Relaxed structures: MgZnO2

In MgZnO2, one Zn atom in 8 was replaced by Li, Al or Ga. All runs used one cell of 32 atoms, in which the atoms and the lattice relaxed.

Li substituting for Zn in MgZnO2 (R-3m), 1 in 8, spin-polarized, relaxed in r2SCAN (VASP):
{"group": "R3m", "cell": {"a": 5.965, "c": 29.264}, "sites": [["Li", "3a", 0, 0, 0.6234], ["Mg", "3a", 0, 0, 0.1259], ["Mg", "3a", 0, 0, 0.8747], ["Mg", "9b", 0.1668, 0.3335, 0.4592], ["Mg", "9b", 0.1683, 0.3365, 0.2088], ["O", "3a", 0, 0, 0.0006], ["O", "3a", 0, 0, 0.2484], ["O", "3a", 0, 0, 0.5], ["O", "3a", 0, 0, 0.7516], ["O", "9b", 0.0014, 0.5007, 0.7516], ["O", "9b", 0.0038, 0.5019, 0.0005], ["O", "9b", 0.1669, 0.3338, 0.8333], ["O", "9b", 0.1688, 0.3377, 0.5818], ["Zn", "3a", 0, 0, 0.3754], ["Zn", "9b", 0.0014, 0.5007, 0.6235], ["Zn", "9b", 0.0034, 0.5017, 0.3748]]}

Li substituting for Zn in MgZnO2 (R-3m), 1 in 8, spin-polarized, relaxed in PBEsol (VASP):
{"group": "R3m", "cell": {"a": 5.977, "c": 29.287}, "sites": [["Li", "3a", 0, 0, 0.6236], ["Mg", "3a", 0, 0, 0.1258], ["Mg", "3a", 0, 0, 0.8749], ["Mg", "9b", 0.1668, 0.3335, 0.459], ["Mg", "9b", 0.1682, 0.3364, 0.2089], ["O", "3a", 0, 0, 0.0006], ["O", "3a", 0, 0, 0.2487], ["O", "3a", 0, 0, 0.5], ["O", "3a", 0, 0, 0.7514], ["O", "9b", 0.0014, 0.5007, 0.7513], ["O", "9b", 0.0039, 0.502, 0.0005], ["O", "9b", 0.1669, 0.3339, 0.8333], ["O", "9b", 0.1687, 0.3375, 0.582], ["Zn", "3a", 0, 0, 0.3752], ["Zn", "9b", 0.0015, 0.5007, 0.6236], ["Zn", "9b", 0.0033, 0.5016, 0.3747]]}
